Relaxed structures: W3MoTe8

In W3MoTe8, one Te atom in 16 (site 3 of 4) was replaced by Br or Bi. All runs used one cell of 24 atoms, in which the atoms and the lattice relaxed.

W3MoTe8 (Pmm2), relaxed in r2SCAN+D3(BJ) (VASP):
{"group": "Pmm2", "cell": {"a": 3.537, "b": 14.115, "c": 6.126}, "sites": [["Mo", "1d", 0.5, 0.5, 0.8325], ["Te", "2g", 0, 0.1275, 0.3334], ["Te", "2g", 0, 0.3726, 0.6669], ["Te", "2h", 0.5, 0.1275, 0.8333], ["Te", "2h", 0.5, 0.3729, 0.1663], ["W", "1a", 0, 0, 0.6667], ["W", "1b", 0, 0.5, 0.3342], ["W", "1c", 0.5, 0, 0.1667]]}

Br substituting for Te (site 3 of 4) in W3MoTe8 (Pmm2), 1 in 16, relaxed in r2SCAN+D3(BJ) (VASP):
24
Lattice="-7.0531 0 0 3.5266 -0.0022 6.0764 0 14.197 -0.0049" pbc="T T T"
Te -5.284 1.785 1.013
Te -1.77 1.785 1.013
Te -5.292 12.379 1.011
Te -1.762 12.379 1.011
Mo -5.521 7.119 1.22
Mo -1.532 7.119 1.22
Te -3.527 5.363 1.939
Te 0 5.028 2.018
Te -3.527 8.896 1.967
Br 0 9.096 2.027
W -3.527 14.177 2.033
W 0 14.186 2.026
W 0 7.116 3.704
W -3.527 7.115 3.975
Te -3.527 12.357 4.048
Te -3.527 1.804 4.054
Te 0 1.787 4.066
Te 0 12.375 4.051
Te -1.714 5.424 5.09
Te 1.714 5.424 5.09
Te -1.733 8.831 5.083
Te 1.733 8.831 5.083
W -1.773 14.176 5.053
W 1.773 14.176 5.053

Br substituting for Te (site 3 of 4) in W3MoTe8 (Pmm2), 1 in 16, relaxed in PBE+D3(BJ) (VASP):
24
Lattice="-6.9699 0 0 3.485 -0.0003 6.0237 0 13.7733 -0.0008" pbc="T T T"
Te -5.218 1.817 1
Te -1.752 1.817 1
Te -5.229 11.939 1.004
Te -1.741 11.939 1.004
Mo -5.427 6.904 1.156
Mo -1.543 6.904 1.156
Te -3.485 5.127 1.946
W 0 0 2.011
Te 0 4.837 1.994
Te -3.485 8.699 1.972
Br 0 8.831 2
W -3.485 13.761 2.024
W 0 6.899 3.745
Te -3.485 1.848 4.016
Te 0 1.822 4.029
W -3.485 6.899 3.986
Te -3.485 11.908 4.016
Te 0 11.936 4.016
Te -1.711 8.66 5.039
Te 1.711 8.66 5.039
W -1.756 13.761 5.009
W 1.756 13.761 5.009
Te -1.694 5.16 5.052
Te 1.694 5.16 5.052

Bi substituting for Te (site 3 of 4) in W3MoTe8 (Pmm2), 1 in 16, relaxed in r2SCAN+D3(BJ) (VASP):
24
Lattice="-7.078 0 0 3.539 -0.0025 6.0987 0 14.2118 -0.0057" pbc="T T T"
Te -5.31 1.805 1.018
Te -1.768 1.805 1.018
Te -5.304 12.419 1.009
Te -1.774 12.419 1.009
Mo -5.297 7.074 1.102
Mo -1.781 7.074 1.102
W -3.539 0.007 2.039
W 0 0.002 2.036
Te -3.539 5.226 2.028
Te 0 5.24 2.019
Te -3.539 8.944 2.028
Bi 0 9.133 2.021
W -3.539 7.087 3.979
W 0 7.072 3.966
Te -3.539 1.813 4.07
Te 0 1.811 4.068
Te -3.539 12.406 4.063
Te 0 12.41 4.065
W -1.771 0.005 5.076
W 1.771 0.005 5.076
Te -1.765 5.326 5.083
Te 1.765 5.326 5.083
Te -1.773 8.839 5.085
Te 1.773 8.839 5.085

Bi substituting for Te (site 3 of 4) in W3MoTe8 (Pmm2), 1 in 16, relaxed in PBE+D3(BJ) (VASP):
24
Lattice="-6.9956 0 0 3.4978 -0.0005 6.0592 0 13.6691 -0.0012" pbc="T T T"
Te -5.247 1.822 1.009
Te -1.749 1.822 1.009
Mo -5.26 6.814 1.031
Mo -1.735 6.814 1.031
Te -5.242 11.843 1.005
Te -1.753 11.843 1.005
Te -3.498 5 2.012
Te 0 4.994 2.013
Te -3.498 8.643 2.016
Bi 0 8.862 2.013
W -3.498 13.666 2.028
W 0 13.661 2.018
Te -3.498 1.835 4.039
Te 0 1.823 4.038
W -3.498 6.83 4.029
W 0 6.813 4.01
Te -3.498 11.825 4.038
Te 0 11.841 4.042
W -1.756 13.666 5.042
W 1.756 13.666 5.042
Te -1.745 5.011 5.057
Te 1.745 5.011 5.057
Te -1.747 8.63 5.055
Te 1.747 8.63 5.055
